Relaxed structures: Cu2InAl3

Films of Cu2InAl3 with (110) faces were cut to different thicknesses. Each has the bulk's composition, and bare surfaces. Indices refer to the conventional cell of the ordered crystal (Fmm2). On the tetragonal axes of the simpler crystal in which Al and In aren't told apart, (110) is of the type {112}. The in-plane lattice was held at the bulk's, and all atoms relaxed.

The (110) surface of Cu2InAl3 (Fmm2), 4.3 Å film, relaxed in PBEsol (GPAW):
12
Lattice="5.0359 0 0 0 8.6671 0 0 0 16.5521" pbc="T T F"
In 1.1 1.47 6.612
Al 2.402 4.428 6.915
Cu 3.614 2.32 7.192
Al 1.369 7.036 7.211
Cu 3.821 6.403 7.298
Al 5.024 4.344 8.183
Al 3.675 0.011 8.369
Cu 4.878 2.069 9.254
Al 2.294 2.703 9.342
Cu 0.049 6.653 9.36
Al 1.261 0.095 9.637
In 2.563 5.804 9.94
